Relaxed structures: NiAg2Hg

Biaxial strain was applied to NiAg2Hg in the (100) plane. Positive strain is tensile. Indices refer to the conventional cell of the ordered crystal (C2/m). The atoms and the rest of the lattice relaxed, so that the only stress is the imposed one.

NiAg2Hg (C2/m), -1.6% biaxial strain in the (100) plane, relaxed in PBE (VASP):
{"group": "C2/m", "cell": {"a": 10.628, "b": 2.936, "c": 4.669, "beta": 111.65}, "sites": [["Ag", "4i", 0.2263, 0, 0.7284], ["Hg", "2a", 0, 0, 0], ["Ni", "2d", 0, 0.5, 0.5]]}

NiAg2Hg (C2/m), -0.8% biaxial strain in the (100) plane, relaxed in PBE (VASP):
{"group": "C2/m", "cell": {"a": 10.219, "b": 2.96, "c": 4.702, "beta": 108.07}, "sites": [["Ag", "4i", 0.2295, 0, 0.7323], ["Hg", "2a", 0, 0, 0], ["Ni", "2d", 0, 0.5, 0.5]]}

NiAg2Hg (C2/m), +0.8% biaxial strain in the (100) plane, relaxed in PBE (VASP):
{"group": "C2/m", "cell": {"a": 9.906, "b": 3.008, "c": 4.778, "beta": 106.29}, "sites": [["Ag", "4i", 0.233, 0, 0.7339], ["Hg", "2a", 0, 0, 0], ["Ni", "2d", 0, 0.5, 0.5]]}

NiAg2Hg (C2/m), +1.6% biaxial strain in the (100) plane, relaxed in PBE (VASP):
{"group": "C2/m", "cell": {"a": 9.78, "b": 3.032, "c": 4.817, "beta": 105.63}, "sites": [["Ag", "4i", 0.2344, 0, 0.7339], ["Hg", "2a", 0, 0, 0], ["Ni", "2d", 0, 0.5, 0.5]]}

NiAg2Hg (C2/m), +1.6% biaxial strain in the (100) plane, other dimensions held, relaxed in PBE (VASP):
{"group": "C2/m", "cell": {"a": 10.075, "b": 3.032, "c": 4.816, "beta": 107.49}, "sites": [["Ag", "4i", 0.2312, 0, 0.7325], ["Hg", "2a", 0, 0, 0], ["Ni", "2d", 0, 0.5, 0.5]]}
